Crystal record: Mn4Co2SiGe (P-4m2)

This crystal was modelled from Mn2CoGe (F-43m) by replacing 50% of the Ge by Si in an ordered pattern.

We optimised the atoms and lattice with plane-wave PBEsol in VASP, keeping the symmetry. We then ran HLE17 (VASP) on the result. For comparison we relaxed it with the machine-learned potential PET-OMat-S.

Computing times, on virtual CPUs of a shared Intel Xeon server
Method | k-points | One run
PBEsol (VASP) | 9×9×7 | not given
r2SCAN (GPAW) | 9×9×7 | 13 min on 8 CPUs
HLE17 (VASP) | 9×9×7 | not given
PET-OMat-S | n/a | under 1 s on 1 CPU
PBEsol+DMFT (w2dynamics) | 12×12×8 | not given
One run is the wall time to compute the 8-atom cell from scratch, at fixed geometry with those k-points, plus any analysis of its bands, orbitals and charges, which differs between methods. DMFT's k-points and times are for primitive cells, which can have fewer atoms, and one run covers its bands and all the iterations of its loop.

The formation energy's elemental references include antiferromagnetic fcc Mn. HLE17 is the meta-GGA TPSS with its exchange raised by a quarter and its correlation halved, for band gaps. The spins were started parallel, and another order may lie lower.

The crystal is tetragonal (P-4m2). Its primitive cell in JSON:
{"lattice_angstrom": [[0.0, -2.7955, 2.7955], [0.0, -2.7955, -2.7955], [5.6139, 0.0, 0.0]], "species": ["Mn", "Mn", "Mn", "Mn", "Co", "Co", "Si", "Ge"], "fractional": [[0.0, 0.0, 0.0074], [0.5, 0.5, 0.4926], [0.0, 0.5, 0.75], [0.5, 0.0, 0.25], [0.0, 0.0, 0.4943], [0.5, 0.5, 0.0057], [0.0, 0.5, 0.25], [0.5, 0.0, 0.75]]}

Method | Formation energy (eV/atom) | Spin moment per atom (μB) | Volume per atom (Å³) | Bulk modulus (GPa)
PBEsol | −0.311 | 0.75 | 10.97 | n/a
PET-OMat-S | −0.299 | n/a | 11.48 | 198
HLE17 | n/a | 1.99 | n/a | n/a

It has no band gap in PBEsol, and the states at the Fermi level are mainly Mn d. PBEsol in the program GPAW has no result, as it didn't converge within the allowed steps. Dynamical mean-field theory (PBEsol+DMFT in w2dynamics; U = 7.3 eV and J = 0.88 eV on Co d; U = 6 eV and J = 0.76 eV on Mn d) describes the paramagnet at 600 K. Such results depend on U and J. The paramagnet is a bad metal, in which d electrons of Mn scatter too strongly to form quasiparticles, so it has no mass enhancement. It has unscreened d moments of up to 2.8 μB.

At 0 K, PET-OMat-S finds no imaginary vibration in a supercell of 64 atoms.